Relaxed structures: HfTiN

In HfTiN, every Hf atom was replaced by Zr, Nb or Mo. Each began in the structure of HfTiN, and the atoms and the lattice relaxed within its symmetry.

NbTiN (Pmn21), held on the lattice of HfTiN, relaxed in PBE (VASP):
{"group": "Pmn2_1", "cell": {"a": 3.149, "b": 5.206, "c": 5.115}, "sites": [["N", "2a", 0, 0.7634, 0.0007], ["Nb", "2a", 0, 0.4332, 0.2717], ["Ti", "2a", 0, 0.0716, 0.7276]]}
